Relaxed structures: NaInGe2O6

One point defect at a time was put into NaInGe2O6: Ge vacancy; Na-on-In antisite. The perfect cell has 40 atoms. Its lattice was held, and the atoms relaxed.

A neutral Ge vacancy in NaInGe2O6 (C2/c), 40-atom cell, relaxed in HSE06:
39
Lattice="-3.4689 -4.605 -5.3536 -3.4689 4.605 -5.3536 6.8009 -4.605 -5.3742" pbc="T T T"
O 0.124 -4.91 -13.865
O 0.903 -4.149 -11.653
O -2.939 -2.176 -11.66
O 2.159 -6.917 -11.484
O 2.273 -3.867 -11.346
O 1.758 -0.478 -10.86
O 0.055 -4.041 -10.535
O -0.885 -0.73 -9.989
Na -2.351 -2.681 -9.377
Ge 0.8 -0.858 -9.411
Ge -5.374 -0.837 -9.414
In -2.277 1.034 -9.366
Na 3.012 -7.497 -9.332
Ge 0.02 -5.408 -9.312
In 2.948 -3.574 -9.334
O -3.696 -0.657 -8.789
O 1.676 -5.437 -8.717
O 1.357 -2.336 -8.749
O -1.087 -4.659 -8.181
O 0.921 0.347 -8.116
O 3.448 -3.915 -7.284
O -1.786 0.829 -7.301
O -1.565 -2.132 -7.165
Na 2.472 -1.425 -6.854
Ge -0.107 0.906 -6.795
Ge 5.119 -3.822 -6.74
Ge -0.985 -3.676 -6.707
In -3.194 -0.903 -6.707
Na -3.168 2.807 -6.699
In 1.925 -5.303 -6.634
O 0.661 -3.725 -6.082
O -2.04 -4.485 -5.587
O 0.201 -0.101 -5.37
O 2.776 -2.227 -4.581
O -2.568 -0.721 -4.611
O -2.188 2.117 -4.587
Ge -0.887 -0.734 -4.131
O -0.374 -2.277 -3.59
O -0.631 0.283 -2.688

A neutral Ge vacancy in NaInGe2O6 (C2/c), 40-atom cell, relaxed in PBEsol:
39
Lattice="-3.4939 -4.5728 -5.3696 -3.4939 4.5728 -5.3696 6.7856 -4.5728 -5.3485" pbc="T T T"
O 0.046 -4.971 -13.83
O 0.85 -4.139 -11.68
O -3.027 -2.126 -11.652
O 2.107 -6.847 -11.424
O 2.26 -3.784 -11.378
O 1.733 -0.505 -10.878
O -0.015 -4.005 -10.56
O -0.947 -0.735 -9.997
Na -2.392 -2.676 -9.385
Ge -5.404 -0.854 -9.428
Ge 0.753 -0.859 -9.42
In -2.323 1.02 -9.376
Na 3.008 -7.484 -9.312
Ge -0.015 -5.382 -9.311
In 2.92 -3.529 -9.344
O -3.715 -0.671 -8.811
O 1.664 -5.401 -8.733
O 1.271 -2.358 -8.739
O -1.155 -4.664 -8.162
O 0.914 0.378 -8.135
O 3.412 -3.85 -7.274
O -1.835 0.836 -7.301
O -1.561 -2.075 -7.206
Na 2.349 -1.483 -6.806
Ge -0.143 0.908 -6.804
Ge 5.095 -3.773 -6.721
Ge -1.005 -3.63 -6.704
In -3.222 -0.887 -6.708
Na -3.17 2.829 -6.731
In 1.908 -5.264 -6.643
O 0.662 -3.655 -6.096
O -2.092 -4.38 -5.545
O 0.218 -0.131 -5.392
O -2.158 2.071 -4.657
O 2.779 -2.248 -4.581
O -2.601 -0.733 -4.599
Ge -0.902 -0.721 -4.137
O -0.412 -2.273 -3.561
O -0.608 0.334 -2.704

A neutral Ge vacancy in NaInGe2O6 (C2/c), 40-atom cell, relaxed in r2SCAN:
39
Lattice="-3.4855 -4.5786 -5.3575 -3.4855 4.5786 -5.3575 6.7679 -4.5786 -5.3356" pbc="T T T"
O 0.049 -4.972 -13.809
O 0.847 -4.121 -11.661
O -3.004 -2.144 -11.633
O 2.106 -6.86 -11.414
O 2.245 -3.788 -11.341
O 1.725 -0.486 -10.837
O -0.038 -4.013 -10.535
O -0.935 -0.735 -9.972
Na -2.38 -2.684 -9.366
Ge -5.392 -0.852 -9.415
Ge 0.751 -0.861 -9.391
In -2.314 1.015 -9.357
Na 2.988 -7.495 -9.296
Ge -0.02 -5.38 -9.303
In 2.912 -3.537 -9.313
O -3.715 -0.668 -8.792
O 1.643 -5.397 -8.718
O 1.275 -2.351 -8.721
O -1.139 -4.664 -8.148
O 0.898 0.363 -8.108
O 3.414 -3.868 -7.252
O -1.819 0.832 -7.284
O -1.57 -2.095 -7.182
Na 2.35 -1.458 -6.792
Ge -0.139 0.906 -6.78
Ge 5.086 -3.781 -6.698
Ge -1.005 -3.639 -6.697
In -3.213 -0.882 -6.695
Na -3.164 2.829 -6.712
In 1.907 -5.277 -6.628
O 0.648 -3.678 -6.082
O -2.074 -4.4 -5.542
O 0.202 -0.126 -5.372
O 2.766 -2.237 -4.567
O -2.583 -0.728 -4.591
O -2.163 2.086 -4.639
Ge -0.897 -0.727 -4.119
O -0.399 -2.271 -3.558
O -0.618 0.319 -2.691

A neutral Na-on-In antisite in NaInGe2O6 (C2/c), 40-atom cell, spin-polarized, relaxed in HSE06:
{"group": "C2", "cell": {"a": 12.758, "b": 9.21, "c": 10.27, "beta": 122.83}, "sites": [["Ge", "4c", 0.0021, 0.7781, 0.2926], ["Ge", "4c", 0.0045, 0.3071, 0.7873], ["Ge", "4c", 0.2451, 0.9658, 0.957], ["Ge", "4c", 0.2462, 0.9668, 0.5397], ["In", "2b", 0, 0.4792, 0.5], ["In", "4c", 0.2466, 0.7779, 0.2489], ["Na", "2a", 0, 0.583, 0], ["Na", "2a", 0, 0.9515, 0], ["Na", "2b", 0, 0.0714, 0.5], ["Na", "4c", 0.2475, 0.1727, 0.2328], ["O", "4c", 0.026, 0.1247, 0.1781], ["O", "4c", 0.0418, 0.6085, 0.6846], ["O", "4c", 0.0532, 0.2976, 0.6608], ["O", "4c", 0.0581, 0.7751, 0.1744], ["O", "4c", 0.1124, 0.8574, 0.4739], ["O", "4c", 0.1129, 0.3629, 0.9758], ["O", "4c", 0.1353, 0.8837, 0.7781], ["O", "4c", 0.1391, 0.3899, 0.2787], ["O", "4c", 0.1998, 0.4609, 0.584], ["O", "4c", 0.201, 0.1356, 0.561], ["O", "4c", 0.2048, 0.9576, 0.0913], ["O", "4c", 0.2168, 0.6349, 0.0736]]}

A neutral Na-on-In antisite in NaInGe2O6 (C2/c), 40-atom cell, spin-polarized, relaxed in PBEsol:
{"group": "C2", "cell": {"a": 12.812, "b": 9.146, "c": 10.28, "beta": 123.17}, "sites": [["Ge", "4c", 0.0015, 0.2906, 0.7859], ["Ge", "4c", 0.0024, 0.7822, 0.2925], ["Ge", "4c", 0.2485, 0.9627, 0.9591], ["Ge", "4c", 0.2489, 0.9674, 0.54], ["In", "2b", 0, 0.4782, 0.5], ["In", "4c", 0.2453, 0.7798, 0.2463], ["Na", "2a", 0, 0.5729, 0], ["Na", "2a", 0, 0.97, 0], ["Na", "2b", 0, 0.071, 0.5], ["Na", "4c", 0.2438, 0.1761, 0.2371], ["O", "4c", 0.0455, 0.1147, 0.2053], ["O", "4c", 0.0466, 0.6122, 0.6864], ["O", "4c", 0.0558, 0.7761, 0.1703], ["O", "4c", 0.0559, 0.2959, 0.662], ["O", "4c", 0.1147, 0.3512, 0.9776], ["O", "4c", 0.1161, 0.855, 0.4795], ["O", "4c", 0.1324, 0.4021, 0.2727], ["O", "4c", 0.1338, 0.8917, 0.7729], ["O", "4c", 0.1984, 0.4618, 0.5855], ["O", "4c", 0.2026, 0.1407, 0.5592], ["O", "4c", 0.2046, 0.9599, 0.091], ["O", "4c", 0.2077, 0.6341, 0.0667]]}

A neutral Na-on-In antisite in NaInGe2O6 (C2/c), 40-atom cell, spin-polarized, relaxed in r2SCAN:
{"group": "C2", "cell": {"a": 12.783, "b": 9.157, "c": 10.253, "beta": 123.17}, "sites": [["Ge", "4c", 0.0016, 0.7787, 0.2921], ["Ge", "4c", 0.0037, 0.3011, 0.7864], ["Ge", "4c", 0.246, 0.9655, 0.9568], ["Ge", "4c", 0.2464, 0.9671, 0.5393], ["In", "2b", 0, 0.4798, 0.5], ["In", "4c", 0.2455, 0.7795, 0.2482], ["Na", "2a", 0, 0.5785, 0], ["Na", "2a", 0, 0.9577, 0], ["Na", "2b", 0, 0.0691, 0.5], ["Na", "4c", 0.246, 0.1762, 0.2342], ["O", "4c", 0.0332, 0.1195, 0.19], ["O", "4c", 0.0452, 0.6087, 0.688], ["O", "4c", 0.0546, 0.2965, 0.6612], ["O", "4c", 0.0566, 0.7757, 0.1726], ["O", "4c", 0.1148, 0.3562, 0.9776], ["O", "4c", 0.1149, 0.8534, 0.4776], ["O", "4c", 0.1338, 0.8886, 0.7738], ["O", "4c", 0.1362, 0.3952, 0.2755], ["O", "4c", 0.1994, 0.1379, 0.5573], ["O", "4c", 0.2002, 0.4625, 0.5851], ["O", "4c", 0.2035, 0.9602, 0.0894], ["O", "4c", 0.2112, 0.6349, 0.0701]]}
